Triclinic Ba2Ag4HfZrO8 from first principles

This crystal was modelled from BaAg2HfO4 (C2/m; itself made from LaCuO2 by substitution) by replacing 50% of the Hf by Zr in an ordered pattern.

Method
The geometry is from PBEsol (VASP, 520 eV cutoff) under symmetry constraints. Single-point runs followed with the hybrid HSE06@PBE (GPAW). Values from the machine-learned potential MACE-MPA-0 follow a separate relaxation.

Computing times, on virtual CPUs of a shared server
Method | k-points | One run
PBEsol (VASP) | 4×4×4 | not given
HSE06@PBE (GPAW) | 2×2×2 | 4 min on 6 CPUs
MACE-MPA-0 | n/a | under 1 s on 1 CPU
One run is the wall time to compute the 16-atom cell from scratch, at fixed geometry with those k-points, plus any analysis of its bands, orbitals and charges, which differs between methods.

The HSE06@PBE k-mesh misses a band edge, which was reached by a step of 0.30 eV along the PBEsol bands.

Structure
The crystal is triclinic, P-1 (No. 2), with a = 6.476 Å, b = 6.835 Å, c = 7.534 Å, α = 117.0°, β = 90.6°, γ = 105.3°. Its sites are O 2i (0.165, 0.369, 0.649), 2i (0.835, 0.138, 0.351), 2i (0.177, 0.928, 0.267), 2i (0.177, 0.429, 0.269); Ag 2i (0.504, 0.535, 0.320), 2i (0.504, 0.037, 0.320); Ba 1a (0, 0, 0), 1c (0, 1/2, 0); Zr 1b (0, 0, 1/2); Hf 1g (0, 1/2, 1/2).

Properties
Band gap (eV): PBEsol gives 2.05, HSE06@PBE gives 3.33
Formation energy (eV/atom): PBEsol gives −2.025, MACE-MPA-0 gives −2.107
Volume per atom (Å³): PBEsol gives 17.71, MACE-MPA-0 gives 18.73
Bulk modulus (GPa): MACE-MPA-0 gives 81
Harmonic-mean electron mass (m_e): PBEsol gives 0.522

In PBEsol the gap is indirect; the valence edge is mainly Ag d and O p.

Stability
At 0 K, MACE-MPA-0 finds no imaginary vibration in a supercell of 64 atoms.